Crystal record: Na2H6GeO6 (R-3)

This crystal was built from K2H6PbO6 (R-3) by replacing Pb by Ge, then replacing K by Na.

We optimised the atoms and lattice with plane-wave PBEsol in our DFT code, keeping the symmetry. We then ran the hybrid HSE06 (VASP) and the hybrid r2SCAN0 (VASP) on the result. For comparison we relaxed it with the machine-learned potential SevenNet-l3i5.

Computing times, on virtual CPUs of a shared AMD EPYC server
Method | k-points | One run
PBEsol (our DFT code) | 5×5×5 | 15 s on 1 CPU
r2SCAN0 (VASP) | 3×3×3 | not given
HSE06 (VASP) | 3×3×3 | not given
RPA@r2SCAN (VASP) | n/a | not given
HSE06+BSE (VASP) | 5×5×5 | not given
SevenNet-l3i5 | n/a | under 1 s on 1 CPU
One run is the wall time to compute the 15-atom cell from scratch, at fixed geometry with those k-points, plus any analysis of its bands, orbitals and charges, which differs between methods. The time of a method with +BSE in its name includes its semilocal bands and screening, but not the run whose gap it borrows. The RPA's time for a cell covers about twenty starts of its program, on the primitive cell and several k-meshes, which count as one run.

r2SCAN0 is a global hybrid on r2SCAN. r2SCAN0 typically makes a semiconductor's gap 0.7 eV too wide.

data_Na2H6GeO6
_symmetry_space_group_name_H-M 'R-3'
_symmetry_Int_Tables_number 148
_cell_length_a 6.016
_cell_length_b 6.016
_cell_length_c 11.872
_cell_angle_alpha 90
_cell_angle_beta 90
_cell_angle_gamma 120
loop_
_atom_site_label
_atom_site_fract_x
_atom_site_fract_y
_atom_site_fract_z
H1 0.4386 0.0135 0.191
O1 0.0871 0.2952 0.0898
Na1 0 0 0.3063
Ge1 0 0 0

Ge has 6 O at 1.91 Å.

Property | Method and value
Band gap (eV) | PBEsol gives 4.27, HSE06 gives 6.21, r2SCAN0 gives 7.37
Formation energy (eV/atom) | PBEsol gives −1.397, SevenNet-l3i5 gives −1.308
Volume per atom (Å³) | PBEsol gives 8.27, SevenNet-l3i5 gives 8.77
Mean static permittivity | PBEsol gives 8.5
Bulk modulus (GPa) | SevenNet-l3i5 gives 29
Harmonic-mean electron mass (m_e) | PBEsol gives 0.392
Harmonic-mean hole mass (m_e) | PBEsol gives 2.34
Long-wavelength refractive index | PBEsol gives 1.68
Highest TO phonon at Γ (cm⁻¹) | PBEsol gives 3188, SevenNet-l3i5 gives 3431

In PBEsol the gap is nearly direct; the valence edge is mainly O p; the conduction edge is mainly Na s and O s. r2SCAN in our DFT code has no result, as it relaxes the crystal to another structure. Excitons were added by the Bethe-Salpeter equation (HSE06+BSE, in VASP), on PBEsol bands moved rigidly to the gap of HSE06. The equation's k-mesh and limited bands can put its refractive index 5% off, or 10% near the absorption edge. HSE06's gap is often 1 to 3 eV too narrow in a wide-gap crystal, and about 1 eV in a thin film, which puts the excitons too low by as much, and an index up to 15% too high. In HSE06+BSE, the mean refractive index at 589 nm is 1.74.

At 0 K, PBEsol finds almost no stiffness against one strain. The RPA's numerical error is about 5 meV per atom in a crystal with a clear gap and 15 in one without, or at times three times that, so it doesn't resolve smaller differences. In RPA@r2SCAN (VASP), at the PBEsol geometry and so with some strain energy, this crystal's formation energy from the elements is −1.410 eV/atom.